Computed properties of C2GeSi7 (Imm2)

This crystal was derived from Sn2GeSi7 (Imm2; itself made from Si by substitution) by replacing Sn by C.

The geometry is from r2SCAN (our DFT code, 500 eV cutoff) under symmetry constraints. Values from PBEsol (our DFT code) follow a separate relaxation.

Computing times, on virtual CPUs of a shared AMD EPYC server
Method | k-points | One run
r2SCAN (our DFT code) | 9×9×9 | 2 min on 1 CPU
PBEsol (our DFT code) | 9×9×9 | 85 s on 1 CPU
MS2 (VASP) | 9×9×9 | not given
TASK (VASP) | 9×9×9 | not given
HSE06 (our DFT code) | 9×9×9 | 3.3 min on 12 CPUs
One run is the wall time to compute the 10-atom cell from scratch, at fixed geometry with those k-points, plus any analysis of its bands, orbitals and charges, which differs between methods.

The formation energy's elemental references include diamond-cubic C. The hardness isn't simulated, but is estimated as 0.151 times the shear modulus, by Teter's empirical rule. In tests on known covalent crystals, that was typically within 20% of the measured hardness, and at times 50% off. It leaves out the hardening of real samples by alloying, dopants and other defects.

{"space_group": "Imm2 (No. 44)", "abc_angstrom": [3.531, 3.567, 25.566], "angles": [90, 90, 90], "sites": [["Si", "2b", 0, 0.5, 0.1368], ["Si", "2b", 0.5, 0, 0.2494], ["Si", "2a", 0, 0, 0.6937], ["Si", "2b", 0, 0.5, 0.362], ["Si", "2a", 0, 0, 0.3057], ["Si", "2b", 0.5, 0, 0.0585], ["Si", "2a", 0, 0, 0.5025], ["Ge", "2b", 0.5, 0, 0.4437], ["C", "2a", 0, 0, 0.0977], ["C", "2a", 0, 0, 0.9001]]}

Property | Method and value
Formation energy (eV/atom) | r2SCAN gives 0.287, PBEsol gives 0.286
Volume per atom (Å³) | r2SCAN gives 16.10, PBEsol gives 15.96
Bulk modulus (GPa) | PBEsol gives 117
Vickers hardness estimate (GPa) | PBEsol gives 10.7

It has no band gap in r2SCAN, and the states at the Fermi level are mainly Si p.

At 0 K, PBEsol finds no imaginary vibration at the zone centre. In r2SCAN it is unstable against its elements.